Crystal record: HfZr2SiN4 (Pmm2)

This crystal was modelled from HfZr2TiN4 (Pmm2; itself made from HfN by substitution) by replacing Ti by V, then replacing V by Si.

How was it computed?
VASP relaxed the cell in r2SCAN, with PBE PAW potentials (N, Si, Zr_sv, Hf_pv), a 520 eV cutoff, Gaussian smearing of 0.1 eV. A copy was also relaxed with the machine-learned potential SevenNet-l3i5.

Computing times, on virtual CPUs of a shared Intel Xeon server
Method | k-points | One run
r2SCAN (VASP) | 11×8×6 | not given
r2SCAN (GPAW) | 11×8×6 | 5.2 min on 8 CPUs
MS2 (VASP) | 11×8×6 | not given
HSE06 (VASP) | 6×5×3 | not given
SevenNet-l3i5 | n/a | under 1 s on 1 CPU
One run is the wall time to compute the 8-atom cell from scratch, at fixed geometry with those k-points, plus any analysis of its bands, orbitals and charges, which differs between methods.

A machine-learned potential finds that this structure, once disturbed, distorts and gains at least 102 meV per atom. The density of states is a broadened average over interpolated bands, and can be 20% or more from the value at the Fermi level itself.

Where are the atoms?
The crystal is orthorhombic (Pmm2). Its primitive cell in POSCAR format:
HfZr2SiN4
1.0
3.0059 0 0
0 -4.4933 0
0 0 -6.5358
N Si Zr Hf
4 1 2 1
Direct
0 0.5 0.5058
0 0.5 0.9879
0.5 0 0.6987
0.5 0 0.3096
0 0 0.4998
0 0 0.0034
0.5 0.5 0.243
0.5 0.5 0.7518

What does the calculation predict?
Property | r2SCAN | SevenNet-l3i5
Formation energy (eV/atom) | −1.351 | −1.170
Volume per atom (Å³) | 11.03 | 11.31
Density of states at E_F (states/eV per atom) | 0.21 | n/a

It has no band gap in r2SCAN.

What is known of its stability?
At 0 K, SevenNet-l3i5 finds it unstable, with imaginary vibration at the zone centre (down to 281i cm⁻¹).